Relaxed structures: AlTaO4

A uniaxial stress strained AlTaO4 along [010]. Positive strain is tensile. The atoms and the rest of the lattice relaxed, so that the only stress is the imposed one.

AlTaO4 (C2/m), +1.5% uniaxial strain along [010], relaxed in PBE (VASP):
{"group": "C2/m", "cell": {"a": 12.197, "b": 3.869, "c": 6.495, "beta": 107.49}, "sites": [["Al", "4i", 0.2018, 0, 0.8203], ["O", "4i", 0.0576, 0, 0.8639], ["O", "4i", 0.1405, 0.5, 0.204], ["O", "4i", 0.1419, 0, 0.5256], ["O", "4i", 0.2382, 0.5, 0.8587], ["Ta", "4i", 0.1062, 0, 0.2323]]}

AlTaO4 (C2/m), +3% uniaxial strain along [010], relaxed in PBE (VASP):
{"group": "C2/m", "cell": {"a": 12.133, "b": 3.926, "c": 6.476, "beta": 107.29}, "sites": [["Al", "4i", 0.203, 0, 0.8204], ["O", "4i", 0.0579, 0, 0.8638], ["O", "4i", 0.1394, 0.5, 0.2044], ["O", "4i", 0.1429, 0, 0.5256], ["O", "4i", 0.2383, 0.5, 0.8594], ["Ta", "4i", 0.1067, 0, 0.2317]]}

AlTaO4 (C2/m), +4.5% uniaxial strain along [010], relaxed in PBE (VASP):
{"group": "C2/m", "cell": {"a": 12.075, "b": 3.984, "c": 6.46, "beta": 107.08}, "sites": [["Al", "4i", 0.2042, 0, 0.8205], ["O", "4i", 0.0582, 0, 0.8637], ["O", "4i", 0.1385, 0.5, 0.2048], ["O", "4i", 0.1437, 0, 0.5256], ["O", "4i", 0.2385, 0.5, 0.86], ["Ta", "4i", 0.1071, 0, 0.2311]]}

AlTaO4 (C2/m), +4.5% uniaxial strain along [010], other dimensions held, relaxed in PBE (VASP):
{"group": "C2/m", "cell": {"a": 12.266, "b": 3.984, "c": 6.514, "beta": 107.69}, "sites": [["Al", "4i", 0.2031, 0, 0.8201], ["O", "4i", 0.0569, 0, 0.8623], ["O", "4i", 0.1399, 0.5, 0.2044], ["O", "4i", 0.1437, 0, 0.5241], ["O", "4i", 0.2397, 0.5, 0.8609], ["Ta", "4i", 0.1072, 0, 0.2305]]}
